Relaxed structures: Rb2CoI4

One point defect at a time was put into Rb2CoI4: Rb vacancy (11-fold site); I vacancy (site 1 of 3). The perfect cell has 28 atoms. Its lattice was held, and the atoms relaxed.

Rb2CoI4 (P21/m), spin-polarized, relaxed in r2SCAN:
{"group": "P2_1/m", "cell": {"a": 7.755, "b": 8.163, "c": 10.365, "beta": 109.4}, "sites": [["Co", "2e", 0.2012, 0.25, 0.7873], ["I", "2e", 0.3682, 0.25, 0.0507], ["I", "2e", 0.4157, 0.25, 0.6415], ["I", "4f", 0.0136, 0.0014, 0.2752], ["Rb", "2e", 0.2006, 0.75, 0.0398], ["Rb", "2e", 0.2934, 0.75, 0.5834]]}

Rb2CoI4 (P21/m), spin-polarized, relaxed in PBEsol:
{"group": "P2_1/m", "cell": {"a": 7.489, "b": 7.937, "c": 10.288, "beta": 109.66}, "sites": [["Co", "2e", 0.1913, 0.25, 0.7841], ["I", "2e", 0.3554, 0.25, 0.0452], ["I", "2e", 0.4112, 0.25, 0.643], ["I", "4f", 0.0258, 0.0038, 0.28], ["Rb", "2e", 0.2015, 0.75, 0.0373], ["Rb", "2e", 0.299, 0.75, 0.5879]]}

A neutral Rb vacancy (11-fold site) in Rb2CoI4 (P21/m), 28-atom cell, spin-polarized, relaxed in r2SCAN:
27
Lattice="4.2519 0 9.8027 -7.7549 8.1628 -0.0477 -7.7549 -8.1628 -0.0477" pbc="T T T"
Rb -6.366 2.041 0.274
I -12.828 -2.304 0.353
I -5.074 -1.778 0.401
Co -10.033 2.041 2.026
Co -2.309 2.041 2.095
I -8.699 -4.068 2.736
I -8.598 0.004 2.701
I -8.598 4.077 2.701
I -0.944 -0.013 2.784
I -4.51 -6.122 3.316
I -4.527 2.041 3.43
Rb -3.806 -2.172 4.003
Rb -11.561 -1.909 3.955
Rb 0.288 2.041 5.709
Rb -7.495 2.041 5.8
I -6.773 -2.113 6.265
I -6.773 6.194 6.265
I -2.698 0.003 6.952
I -2.698 4.078 6.952
I -2.593 -4.081 7.104
I -10.348 0 7.056
Co -8.98 -2.091 7.611
Co -1.225 -1.99 7.658
I -5.994 2.041 9.272
I 1.566 2.041 9.34
Rb -4.856 -2.162 9.407
Rb -4.856 6.243 9.407

A neutral Rb vacancy (11-fold site) in Rb2CoI4 (P21/m), 28-atom cell, spin-polarized, relaxed in PBEsol:
27
Lattice="4.0373 0 9.684 -7.4892 7.937 0.0074 -7.4892 -7.937 0.0074" pbc="T T T"
Rb -6.117 1.984 0.296
I -12.468 -2.237 0.38
I -4.979 -1.731 0.372
Co -9.65 1.984 2.106
Co -2.175 1.984 2.14
I -8.338 -3.933 2.843
I -8.254 -0.014 2.79
I -0.849 -0.035 2.835
I -8.254 3.983 2.79
I -4.374 -5.953 3.276
I -4.359 1.984 3.425
Rb -3.741 -2.104 3.935
Rb -11.23 -1.864 3.943
Rb 0.293 1.984 5.724
Rb -7.267 1.984 5.846
I -6.614 -2 6.277
I -6.614 5.968 6.277
I -2.71 0.026 6.85
I -2.71 3.942 6.85
I -2.658 -3.983 6.983
I -10.147 0.015 6.991
Co -8.792 -2.022 7.563
Co -1.303 -1.947 7.556
I -5.778 1.984 9.275
I 1.545 1.984 9.308
Rb -4.762 -2.11 9.392
Rb -4.762 6.078 9.392

A neutral I vacancy (site 1 of 3) in Rb2CoI4 (P21/m), 28-atom cell, spin-polarized, relaxed in r2SCAN:
27
Lattice="4.2519 0 9.8027 -7.7549 8.1628 -0.0477 -7.7549 -8.1628 -0.0477" pbc="T T T"
Rb -6.246 -6.122 0.26
I -5.085 -2.15 0.503
I -12.839 -1.931 0.455
Rb -6.392 2.041 0.511
Co -9.803 2.041 1.512
Co -2.193 2.041 2.103
I -8.449 -4.099 2.648
I -8.851 -0.039 2.676
I -0.694 0.018 2.696
I -8.851 4.121 2.676
I -4.366 2.041 3.551
Rb -11.433 -2.351 4.061
Rb -3.679 -1.73 4.108
Rb -7.682 2.041 5.494
Rb 0.185 2.041 5.83
I -6.801 -2.067 6.24
I -6.801 6.149 6.24
I -2.727 -4.061 7.046
I -10.482 -0.02 6.999
I -2.612 0.036 7.201
I -2.612 4.045 7.201
Co -1.202 -2.072 7.725
Co -8.957 -2.01 7.677
I -6.244 2.041 8.881
Rb -4.954 -1.948 9.393
I 1.55 2.041 9.36
Rb -4.954 6.029 9.393

A neutral I vacancy (site 1 of 3) in Rb2CoI4 (P21/m), 28-atom cell, spin-polarized, relaxed in PBEsol:
27
Lattice="4.0373 0 9.684 -7.4892 7.937 0.0074 -7.4892 -7.937 0.0074" pbc="T T T"
Rb -6.087 -5.953 0.268
I -4.992 -2.171 0.471
I -12.481 -1.798 0.478
Rb -6.113 1.984 0.495
Co -9.449 1.984 1.65
Co -2.079 1.984 2.175
I -8.501 -0.059 2.715
I -8.501 4.027 2.715
I -8.097 -3.969 2.772
I -0.608 0 2.765
I -4.235 1.984 3.548
Rb -11.105 -2.307 4.074
Rb -3.616 -1.662 4.066
Rb -7.429 1.984 5.568
Rb 0.182 1.984 5.83
I -6.648 -1.885 6.221
I -6.648 5.853 6.221
I -2.788 -3.984 6.915
I -10.278 0.015 6.922
I -2.613 0.035 7.132
I -2.613 3.933 7.132
Co -1.271 -2.063 7.619
Co -8.76 -1.905 7.626
I -5.989 1.984 8.926
Rb -4.852 -1.996 9.339
I 1.556 1.984 9.337
Rb -4.852 5.964 9.339
